Relaxed structures: Hf3ZrTi2N6

Biaxial strain was applied to Hf3ZrTi2N6 in the (001) plane. Positive strain is tensile. Indices refer to the conventional cell of the ordered crystal (P-1). The atoms and the rest of the lattice relaxed, so that the only stress is the imposed one.

Hf3ZrTi2N6 (P-1), -1.6% biaxial strain in the (001) plane, relaxed in r2SCAN:
{"group": "P-1", "cell": {"a": 3.102, "b": 5.358, "c": 8.396, "alpha": 108.37, "beta": 100.61, "gamma": 90.02}, "sites": [["Hf", "1c", 0, 0.5, 0], ["Hf", "2i", 0.3317, 0.1686, 0.6634], ["N", "2i", 0.0874, 0.9194, 0.1749], ["N", "2i", 0.2514, 0.7436, 0.5029], ["N", "2i", 0.4133, 0.5798, 0.8265], ["Ti", "2i", 0.1688, 0.3376, 0.3376], ["Zr", "1d", 0.5, 0, 0]]}

Hf3ZrTi2N6 (P-1), -1.6% biaxial strain in the (001) plane, relaxed in PBEsol (doubtful: it relaxed to a cell whose proportions differ from the given one's by over 8%):
{"group": "P-1", "cell": {"a": 3.081, "b": 5.322, "c": 8.347, "alpha": 108.36, "beta": 100.62, "gamma": 90.01}, "sites": [["Hf", "1c", 0, 0.5, 0], ["Hf", "2i", 0.3315, 0.1682, 0.663], ["N", "2i", 0.0873, 0.9211, 0.1749], ["N", "2i", 0.2517, 0.7412, 0.5035], ["N", "2i", 0.4128, 0.5809, 0.8257], ["Ti", "2i", 0.1685, 0.3369, 0.337], ["Zr", "1d", 0.5, 0, 0]]}

Hf3ZrTi2N6 (P-1), -0.8% biaxial strain in the (001) plane, relaxed in r2SCAN:
{"group": "P-1", "cell": {"a": 3.127, "b": 5.402, "c": 8.36, "alpha": 108.6, "beta": 100.72, "gamma": 90.02}, "sites": [["Hf", "1c", 0, 0.5, 0], ["Hf", "2i", 0.3318, 0.1689, 0.6634], ["N", "2i", 0.0872, 0.9187, 0.1745], ["N", "2i", 0.2513, 0.7441, 0.5028], ["N", "2i", 0.4137, 0.5797, 0.8271], ["Ti", "2i", 0.169, 0.3383, 0.3381], ["Zr", "1d", 0.5, 0, 0]]}

Hf3ZrTi2N6 (P-1), -0.8% biaxial strain in the (001) plane, relaxed in PBEsol (doubtful: it relaxed to a cell whose proportions differ from the given one's by over 8%):
{"group": "P-1", "cell": {"a": 3.107, "b": 5.366, "c": 8.31, "alpha": 108.6, "beta": 100.73, "gamma": 90.01}, "sites": [["Hf", "1c", 0, 0.5, 0], ["Hf", "2i", 0.3316, 0.1684, 0.663], ["N", "2i", 0.0872, 0.9206, 0.1745], ["N", "2i", 0.2516, 0.7416, 0.5033], ["N", "2i", 0.4132, 0.5809, 0.8262], ["Ti", "2i", 0.1687, 0.3375, 0.3374], ["Zr", "1d", 0.5, 0, 0]]}

Hf3ZrTi2N6 (P-1), +0.8% biaxial strain in the (001) plane, relaxed in r2SCAN:
{"group": "P-1", "cell": {"a": 3.177, "b": 5.489, "c": 8.292, "alpha": 109.06, "beta": 100.98, "gamma": 90.02}, "sites": [["Hf", "1c", 0, 0.5, 0], ["Hf", "2i", 0.3319, 0.1693, 0.6635], ["N", "2i", 0.0868, 0.9173, 0.1737], ["N", "2i", 0.251, 0.7452, 0.5026], ["N", "2i", 0.4143, 0.5794, 0.8282], ["Ti", "2i", 0.1698, 0.34, 0.3395], ["Zr", "1d", 0.5, 0, 0]]}

Hf3ZrTi2N6 (P-1), +0.8% biaxial strain in the (001) plane, relaxed in PBEsol (doubtful: it relaxed to a cell whose proportions differ from the given one's by over 8%):
{"group": "P-1", "cell": {"a": 3.157, "b": 5.452, "c": 8.236, "alpha": 109.08, "beta": 100.98, "gamma": 90.01}, "sites": [["Hf", "1c", 0, 0.5, 0], ["Hf", "2i", 0.3316, 0.1688, 0.6631], ["N", "2i", 0.0869, 0.9196, 0.1739], ["N", "2i", 0.2514, 0.7423, 0.5031], ["N", "2i", 0.4138, 0.5807, 0.8271], ["Ti", "2i", 0.1693, 0.3391, 0.3386], ["Zr", "1d", 0.5, 0, 0]]}

Hf3ZrTi2N6 (P-1), +1.6% biaxial strain in the (001) plane, relaxed in r2SCAN:
{"group": "P-1", "cell": {"a": 3.203, "b": 5.533, "c": 8.258, "alpha": 109.3, "beta": 101.12, "gamma": 90.02}, "sites": [["Hf", "1c", 0, 0.5, 0], ["Hf", "2i", 0.3318, 0.1696, 0.6635], ["N", "2i", 0.0866, 0.9165, 0.1733], ["N", "2i", 0.251, 0.7457, 0.5025], ["N", "2i", 0.4145, 0.5792, 0.8286], ["Ti", "2i", 0.1703, 0.341, 0.3403], ["Zr", "1d", 0.5, 0, 0]]}

Hf3ZrTi2N6 (P-1), +1.6% biaxial strain in the (001) plane, relaxed in PBEsol (doubtful: it relaxed to a cell whose proportions differ from the given one's by over 8%):
{"group": "P-1", "cell": {"a": 3.182, "b": 5.495, "c": 8.2, "alpha": 109.33, "beta": 101.13, "gamma": 90.01}, "sites": [["Hf", "1c", 0, 0.5, 0], ["Hf", "2i", 0.3316, 0.169, 0.6631], ["N", "2i", 0.0868, 0.919, 0.1735], ["N", "2i", 0.2514, 0.7427, 0.5031], ["N", "2i", 0.414, 0.5806, 0.8275], ["Ti", "2i", 0.1697, 0.34, 0.3393], ["Zr", "1d", 0.5, 0, 0]]}

Hf3ZrTi2N6 (P-1), +1.6% biaxial strain in the (001) plane, other dimensions held, relaxed in r2SCAN:
{"group": "P-1", "cell": {"a": 3.203, "b": 5.533, "c": 8.344, "alpha": 109.1, "beta": 100.99, "gamma": 90.02}, "sites": [["Hf", "1c", 0, 0.5, 0], ["Hf", "2i", 0.332, 0.1696, 0.6638], ["N", "2i", 0.0866, 0.9161, 0.1732], ["N", "2i", 0.2508, 0.7464, 0.5022], ["N", "2i", 0.4147, 0.5788, 0.8288], ["Ti", "2i", 0.1702, 0.3408, 0.3403], ["Zr", "1d", 0.5, 0, 0]]}

Hf3ZrTi2N6 (P-1), +1.6% biaxial strain in the (001) plane, other dimensions held, relaxed in PBEsol (doubtful: it relaxed to a cell whose proportions differ from the given one's by over 8%):
{"group": "P-1", "cell": {"a": 3.182, "b": 5.495, "c": 8.291, "alpha": 109.11, "beta": 101.0, "gamma": 90.01}, "sites": [["Hf", "1c", 0, 0.5, 0], ["Hf", "2i", 0.3318, 0.169, 0.6634], ["N", "2i", 0.0867, 0.9185, 0.1735], ["N", "2i", 0.2512, 0.7433, 0.5028], ["N", "2i", 0.4141, 0.5802, 0.8277], ["Ti", "2i", 0.1696, 0.3398, 0.3392], ["Zr", "1d", 0.5, 0, 0]]}
